Relaxed structures: TlGaSeTe

Sheets with different numbers of (0001) layers were taken from layered TlGaSeTe, stacked as in the bulk. Indices refer to the conventional cell of the ordered crystal (P-3m1). Each sheet stands free in vacuum, and its atoms and in-plane lattice relaxed.

TlGaSeTe (P-3m1), relaxed in PBE+D3(BJ) (VASP):
{"group": "P-3m1", "cell": {"a": 4.065, "c": 16.638}, "sites": [["Ga", "2d", "1/3", "2/3", 0.1525], ["Se", "2d", "1/3", "2/3", 0.9096], ["Te", "2d", "1/3", "2/3", 0.5879], ["Tl", "2d", "1/3", "2/3", 0.3119]]}

A sheet of TlGaSeTe (P-3m1), 1 layer, relaxed in PBE+D3(BJ) (VASP):
4
Lattice="4.0687 0 0 -2.0343 3.5236 0 0 0 18.321" pbc="T T F"
Se 0 2.349 6.498
Ga 2.034 1.175 7.542
Tl 2.034 1.175 10.18
Te 0 2.349 11.818

A sheet of TlGaSeTe (P-3m1), 2 layers, relaxed in PBE+D3(BJ) (VASP):
8
Lattice="4.0712 0 0 -2.0356 3.5258 0 0 0 26.5966" pbc="T T F"
Se 0 2.351 6.489
Ga 2.036 1.175 7.521
Tl 2.036 1.175 10.169
Te 0 2.351 11.823
Te 2.036 1.175 14.773
Tl 0 2.351 16.428
Ga 0 2.351 19.076
Se 2.036 1.175 20.108

A sheet of TlGaSeTe (P-3m1), 3 layers, relaxed in PBE+D3(BJ) (VASP):
12
Lattice="4.0694 0 0 -2.0347 3.5242 0 0 0 34.9288" pbc="T T F"
Se 0 2.349 6.48
Ga 2.035 1.175 7.512
Tl 2.035 1.175 10.162
Te 0 2.349 11.82
Te 2.035 1.175 14.764
Tl 0 2.349 16.423
Ga 0 2.349 19.074
Se 2.035 1.175 20.105
Se 0 2.349 23.116
Ga 2.035 1.175 24.159
Tl 2.035 1.175 26.799
Te 0 2.349 28.44
